Relaxed structures: Pb2Ge2STe3

Biaxial strain was applied to Pb2Ge2STe3 in the (0001) plane. Positive strain is tensile. Indices refer to the conventional cell of the ordered crystal (R3m). The atoms and the rest of the lattice relaxed, so that the only stress is the imposed one.

Pb2Ge2STe3 (R3m), relaxed in HSE06 (our DFT code):
{"group": "R3m", "cell": {"a": 4.281, "c": 44.27}, "sites": [["Ge", "3a", 0, 0, 0.0017], ["Ge", "3a", 0, 0, 0.7474], ["Pb", "3a", 0, 0, 0.2636], ["Pb", "3a", 0, 0, 0.5021], ["S", "3a", 0, 0, 0.6277], ["Te", "3a", 0, 0, 0.1135], ["Te", "3a", 0, 0, 0.3681], ["Te", "3a", 0, 0, 0.8758]]}

Pb2Ge2STe3 (R3m), relaxed in PBEsol (our DFT code):
{"group": "R3m", "cell": {"a": 4.249, "c": 42.683}, "sites": [["Ge", "3a", 0, 0, 0], ["Ge", "3a", 0, 0, 0.254], ["Pb", "3a", 0, 0, 0.4993], ["Pb", "3a", 0, 0, 0.7372], ["S", "3a", 0, 0, 0.3702], ["Te", "3a", 0, 0, 0.1226], ["Te", "3a", 0, 0, 0.6312], ["Te", "3a", 0, 0, 0.8855]]}

Pb2Ge2STe3 (R3m), relaxed in LDA (VASP):
{"group": "R3m", "cell": {"a": 4.228, "c": 42.177}, "sites": [["Ge", "3a", 0, 0, 0.0006], ["Ge", "3a", 0, 0, 0.2543], ["Pb", "3a", 0, 0, 0.4997], ["Pb", "3a", 0, 0, 0.7375], ["S", "3a", 0, 0, 0.3698], ["Te", "3a", 0, 0, 0.1221], ["Te", "3a", 0, 0, 0.6311], ["Te", "3a", 0, 0, 0.885]]}

Pb2Ge2STe3 (R3m), +1.2% biaxial strain in the (0001) plane, relaxed in HSE06 (our DFT code):
{"group": "R3m", "cell": {"a": 4.332, "c": 43.694}, "sites": [["Ge", "3a", 0, 0, 0.0015], ["Ge", "3a", 0, 0, 0.7475], ["Pb", "3a", 0, 0, 0.2636], ["Pb", "3a", 0, 0, 0.502], ["S", "3a", 0, 0, 0.6276], ["Te", "3a", 0, 0, 0.1137], ["Te", "3a", 0, 0, 0.3681], ["Te", "3a", 0, 0, 0.8759]]}

Pb2Ge2STe3 (R3m), +1.2% biaxial strain in the (0001) plane, relaxed in PBEsol (our DFT code):
{"group": "R3m", "cell": {"a": 4.302, "c": 42.122}, "sites": [["Ge", "3a", 0, 0, 0.746], ["Ge", "3a", 0, 0, 0.9999], ["Pb", "3a", 0, 0, 0.2629], ["Pb", "3a", 0, 0, 0.5007], ["S", "3a", 0, 0, 0.6297], ["Te", "3a", 0, 0, 0.1146], ["Te", "3a", 0, 0, 0.3687], ["Te", "3a", 0, 0, 0.8775]]}

Pb2Ge2STe3 (R3m), +1.2% biaxial strain in the (0001) plane, relaxed in r2SCAN (our DFT code):
{"group": "R3m", "cell": {"a": 4.341, "c": 44.127}, "sites": [["Ge", "3a", 0, 0, 0.252], ["Ge", "3a", 0, 0, 0.998], ["Pb", "3a", 0, 0, 0.4976], ["Pb", "3a", 0, 0, 0.7362], ["S", "3a", 0, 0, 0.373], ["Te", "3a", 0, 0, 0.1244], ["Te", "3a", 0, 0, 0.6323], ["Te", "3a", 0, 0, 0.8865]]}

Pb2Ge2STe3 (R3m), +1.2% biaxial strain in the (0001) plane, relaxed in LDA (VASP):
{"group": "R3m", "cell": {"a": 4.279, "c": 41.641}, "sites": [["Ge", "3a", 0, 0, 0.0007], ["Ge", "3a", 0, 0, 0.2543], ["Pb", "3a", 0, 0, 0.4996], ["Pb", "3a", 0, 0, 0.7374], ["S", "3a", 0, 0, 0.3699], ["Te", "3a", 0, 0, 0.122], ["Te", "3a", 0, 0, 0.6311], ["Te", "3a", 0, 0, 0.8849]]}

Pb2Ge2STe3 (R3m), +2.4% biaxial strain in the (0001) plane, relaxed in HSE06 (our DFT code):
{"group": "R3m", "cell": {"a": 4.383, "c": 43.132}, "sites": [["Ge", "3a", 0, 0, 0.0014], ["Ge", "3a", 0, 0, 0.7475], ["Pb", "3a", 0, 0, 0.2637], ["Pb", "3a", 0, 0, 0.502], ["S", "3a", 0, 0, 0.6275], ["Te", "3a", 0, 0, 0.1139], ["Te", "3a", 0, 0, 0.368], ["Te", "3a", 0, 0, 0.8759]]}

Pb2Ge2STe3 (R3m), +2.4% biaxial strain in the (0001) plane, relaxed in PBEsol (our DFT code):
{"group": "R3m", "cell": {"a": 4.353, "c": 41.593}, "sites": [["Ge", "3a", 0, 0, 0.0003], ["Ge", "3a", 0, 0, 0.2539], ["Pb", "3a", 0, 0, 0.4993], ["Pb", "3a", 0, 0, 0.737], ["S", "3a", 0, 0, 0.3705], ["Te", "3a", 0, 0, 0.1224], ["Te", "3a", 0, 0, 0.6313], ["Te", "3a", 0, 0, 0.8853]]}

Pb2Ge2STe3 (R3m), +2.4% biaxial strain in the (0001) plane, relaxed in r2SCAN (our DFT code):
{"group": "R3m", "cell": {"a": 4.393, "c": 43.522}, "sites": [["Ge", "3a", 0, 0, 0.0019], ["Ge", "3a", 0, 0, 0.748], ["Pb", "3a", 0, 0, 0.2638], ["Pb", "3a", 0, 0, 0.5024], ["S", "3a", 0, 0, 0.6269], ["Te", "3a", 0, 0, 0.1137], ["Te", "3a", 0, 0, 0.3677], ["Te", "3a", 0, 0, 0.8757]]}

Pb2Ge2STe3 (R3m), +2.4% biaxial strain in the (0001) plane, relaxed in LDA (VASP):
{"group": "R3m", "cell": {"a": 4.33, "c": 41.111}, "sites": [["Ge", "3a", 0, 0, 0.7458], ["Ge", "3a", 0, 0, 0.9991], ["Pb", "3a", 0, 0, 0.2627], ["Pb", "3a", 0, 0, 0.5004], ["S", "3a", 0, 0, 0.6299], ["Te", "3a", 0, 0, 0.1152], ["Te", "3a", 0, 0, 0.3688], ["Te", "3a", 0, 0, 0.878]]}

Pb2Ge2STe3 (R3m), +3.6% biaxial strain in the (0001) plane, relaxed in HSE06 (our DFT code):
{"group": "R3m", "cell": {"a": 4.435, "c": 42.566}, "sites": [["Ge", "3a", 0, 0, 0.0013], ["Ge", "3a", 0, 0, 0.7476], ["Pb", "3a", 0, 0, 0.2637], ["Pb", "3a", 0, 0, 0.502], ["S", "3a", 0, 0, 0.6274], ["Te", "3a", 0, 0, 0.114], ["Te", "3a", 0, 0, 0.368], ["Te", "3a", 0, 0, 0.876]]}

Pb2Ge2STe3 (R3m), +3.6% biaxial strain in the (0001) plane, relaxed in PBEsol (our DFT code):
{"group": "R3m", "cell": {"a": 4.404, "c": 41.067}, "sites": [["Ge", "3a", 0, 0, 0.7461], ["Ge", "3a", 0, 0, 0.9996], ["Pb", "3a", 0, 0, 0.2631], ["Pb", "3a", 0, 0, 0.5007], ["S", "3a", 0, 0, 0.6294], ["Te", "3a", 0, 0, 0.1148], ["Te", "3a", 0, 0, 0.3686], ["Te", "3a", 0, 0, 0.8776]]}

Pb2Ge2STe3 (R3m), +3.6% biaxial strain in the (0001) plane, relaxed in r2SCAN (our DFT code):
{"group": "R3m", "cell": {"a": 4.444, "c": 42.941}, "sites": [["Ge", "3a", 0, 0, 0.2519], ["Ge", "3a", 0, 0, 0.9983], ["Pb", "3a", 0, 0, 0.4976], ["Pb", "3a", 0, 0, 0.7361], ["S", "3a", 0, 0, 0.3733], ["Te", "3a", 0, 0, 0.1242], ["Te", "3a", 0, 0, 0.6324], ["Te", "3a", 0, 0, 0.8861]]}

Pb2Ge2STe3 (R3m), +3.6% biaxial strain in the (0001) plane, relaxed in LDA (VASP):
{"group": "R3m", "cell": {"a": 4.38, "c": 40.582}, "sites": [["Ge", "3a", 0, 0, 0.7458], ["Ge", "3a", 0, 0, 0.999], ["Pb", "3a", 0, 0, 0.2629], ["Pb", "3a", 0, 0, 0.5004], ["S", "3a", 0, 0, 0.6298], ["Te", "3a", 0, 0, 0.1153], ["Te", "3a", 0, 0, 0.3687], ["Te", "3a", 0, 0, 0.8781]]}

Pb2Ge2STe3 (R3m), +3.6% biaxial strain in the (0001) plane, other dimensions held, relaxed in HSE06 (our DFT code) (doubtful: two programs disagree under PBEsol):
{"group": "R3m", "cell": {"a": 4.435, "c": 44.307}, "sites": [["Ge", "3a", 0, 0, 0.0024], ["Ge", "3a", 0, 0, 0.7484], ["Pb", "3a", 0, 0, 0.2643], ["Pb", "3a", 0, 0, 0.5029], ["S", "3a", 0, 0, 0.6263], ["Te", "3a", 0, 0, 0.1132], ["Te", "3a", 0, 0, 0.3675], ["Te", "3a", 0, 0, 0.875]]}

Pb2Ge2STe3 (R3m), +3.6% biaxial strain in the (0001) plane, other dimensions held, relaxed in PBEsol (our DFT code) (doubtful: two programs disagree under PBEsol):
{"group": "R3m", "cell": {"a": 4.404, "c": 42.661}, "sites": [["Ge", "3a", 0, 0, 0.0008], ["Ge", "3a", 0, 0, 0.7471], ["Pb", "3a", 0, 0, 0.2636], ["Pb", "3a", 0, 0, 0.5017], ["S", "3a", 0, 0, 0.6281], ["Te", "3a", 0, 0, 0.1141], ["Te", "3a", 0, 0, 0.3681], ["Te", "3a", 0, 0, 0.8765]]}

Pb2Ge2STe3 (R3m), +3.6% biaxial strain in the (0001) plane, other dimensions held, relaxed in r2SCAN (our DFT code) (doubtful: two programs disagree under PBEsol):
{"group": "R3m", "cell": {"a": 4.444, "c": 44.777}, "sites": [["Ge", "3a", 0, 0, 0.2511], ["Ge", "3a", 0, 0, 0.9972], ["Pb", "3a", 0, 0, 0.4967], ["Pb", "3a", 0, 0, 0.7356], ["S", "3a", 0, 0, 0.3744], ["Te", "3a", 0, 0, 0.1252], ["Te", "3a", 0, 0, 0.6329], ["Te", "3a", 0, 0, 0.887]]}

Pb2Ge2STe3 (R3m), +3.6% biaxial strain in the (0001) plane, other dimensions held, relaxed in LDA (VASP):
{"group": "R3m", "cell": {"a": 4.38, "c": 42.171}, "sites": [["Ge", "3a", 0, 0, 0.0002], ["Ge", "3a", 0, 0, 0.7469], ["Pb", "3a", 0, 0, 0.2632], ["Pb", "3a", 0, 0, 0.5014], ["S", "3a", 0, 0, 0.6284], ["Te", "3a", 0, 0, 0.1146], ["Te", "3a", 0, 0, 0.3682], ["Te", "3a", 0, 0, 0.877]]}
